Crystal record: Ta3TiC2Si2 (P3m1)

This crystal was derived from Nb3TiC2Ge2 (P3m1) by replacing Nb by Ta, then replacing Ge by Si.

The geometry is from r2SCAN (our DFT code, 500 eV cutoff) under symmetry constraints. Values from the hybrid HSEsol (our DFT code) and PBEsol (our DFT code) follow a separate relaxation.

Computing times, on virtual CPUs of a shared AMD EPYC server
Method | k-points | One run
r2SCAN (our DFT code) | 13×13×3 | 51 s on 1 CPU
PBEsol (our DFT code) | 13×13×3 | 25 s on 1 CPU
rMS-RPBEl (VASP) | 13×13×3 | not given
r2SCAN+SOC (our DFT code) | 13×13×3 | 2.3 min on 1 CPU
HSEsol (our DFT code) | 11×11×3 | 97 s on 4 CPUs
RPA@r2SCAN (VASP) | n/a | not given
One run is the wall time to compute the 8-atom cell from scratch, at fixed geometry with those k-points, plus any analysis of its bands, orbitals and charges, which differs between methods. The RPA's time for a cell covers about twenty starts of its program, on the primitive cell and several k-meshes, which count as one run.

The formation energy's elemental references include diamond-cubic C. HSEsol tends to make a metal's bands too wide and its moments too large, so a GGA is often nearer to measurement. HSEsol is HSE06's screened hybrid on PBEsol in place of PBE. The density of states is a broadened average over interpolated bands, and can be 20% or more from the value at the Fermi level itself.

The crystal is trigonal (P3m1). Its primitive cell in POSCAR format:
Ta3TiC2Si2
1.0
3.1593 0 0
-1.5796 2.736 0
0 0 12.4842
C Ti Si Ta
2 1 2 3
Direct
0.6667 0.3333 0.41
0.6667 0.3333 0.9119
0 0 0.0039
0 0 0.6602
0.3333 0.6667 0.1568
0 0 0.3135
0.3333 0.6667 0.5073
0.3333 0.6667 0.8135

Property | Method and value
Formation energy (eV/atom) | r2SCAN gives −0.673, PBEsol gives −0.690
Volume per atom (Å³) | r2SCAN gives 13.49, HSEsol gives 13.15, PBEsol gives 13.28
Bulk modulus (GPa) | r2SCAN gives 216, PBEsol gives 218
Density of states at E_F (states/eV per atom) | r2SCAN gives 0.38, HSEsol gives 0.31, PBEsol gives 0.41
Shear modulus (GPa) | r2SCAN gives 99, PBEsol gives 100
Debye temperature from elasticity (K) | r2SCAN gives 432, PBEsol gives 434

It has no band gap in r2SCAN, and the states at the Fermi level are mainly Ta d and Ti d. It has none in HSEsol either.

At 0 K, PBEsol finds no imaginary vibration at the zone centre. The RPA's numerical error is about 5 meV per atom in a crystal with a clear gap and 15 in one without, or at times three times that, so it doesn't resolve smaller differences. In RPA@r2SCAN (VASP), at the r2SCAN geometry, this crystal's formation energy from the elements is −0.641 eV/atom.